Crystal record: HfGe2SiO8 (I-4m2)

This crystal was built from HfSn2SiO8 (I-4m2; itself made from HfSiO4 by substitution) by replacing Sn by Ge.

PBEsol: plane-wave DFT (our DFT code), gave the structure
HSE06: hybrid DFT (VASP), at the PBEsol geometry

Computing times, on virtual CPUs of a shared AMD EPYC server
Method | k-points | One run
PBEsol (our DFT code) | 5×5×5 | 28 s on 1 CPU
r2SCAN (our DFT code) | 5×5×5 | 40 s on 1 CPU
rMGGAC (VASP) | 5×5×5 | not given
HSE06 (VASP) | 3×3×3 | not given
RS-DDH (our DFT code) | 3×3×3 | 44 s on 1 CPU
One run is the wall time to compute the 12-atom cell from scratch, at fixed geometry with those k-points, plus any analysis of its bands, orbitals and charges, which differs between methods. One run of RS-DDH (our DFT code) leaves out the run for its permittivity.

For the thermal conductivity, force constants were fitted to randomly displaced supercells, with k-meshes of their own, for the phonons' Boltzmann equation with three-phonon, four-phonon and isotope scattering. The crystal is perfect, ordered and at its 0 K volume, and conduction and scattering by electrons are left out. With PBEsol, half of about 90 measured crystals came within a fifth and nine in ten within a factor of 1.7, not counting the softest and most anharmonic, for which no value is given. Heat that tunnels between modes is added, by Wigner's formula. Where vibrations are sensitive to thermal motion, as here, PBEsol has typically come out a sixth too low. A random alloy can conduct several times less than an ordered one, and tens of times less if its masses differ widely.

The crystal is tetragonal (I-4m2). Its primitive cell in POSCAR format:
HfGe2SiO8
1.0
-3.2428 3.2428 3.0284
3.2428 -3.2428 3.0284
3.2428 3.2428 -3.0284
O Si Ge Hf
8 1 2 1
Direct
0.1087 0.2941 0.8146
0.0663 0.7539 0.6876
0.0663 0.3787 0.3124
0.4795 0.2941 0.1854
0.7059 0.5205 0.8146
0.6213 0.9337 0.6876
0.2461 0.9337 0.3124
0.7059 0.8913 0.1854
0.25 0.75 0.5
0.5 0.5 0
0 0 0
0.75 0.25 0.5

Property | Method and value
Band gap (eV) | PBEsol gives 1.83, HSE06 gives 3.57
Formation energy (eV/atom) | PBEsol gives −2.241
Volume per atom (Å³) | PBEsol gives 10.62
Mean lattice thermal conductivity at 300 K (W/(m K)) | PBEsol gives 1.93

In PBEsol the gap is nearly direct; the valence edge is mainly O p; the conduction edge is mainly Ge s and O p.

At 0 K, PBEsol finds no imaginary vibration at the zone centre, though r2SCAN in our DFT code finds it unstable, with imaginary vibration at the zone centre (down to 27i cm⁻¹).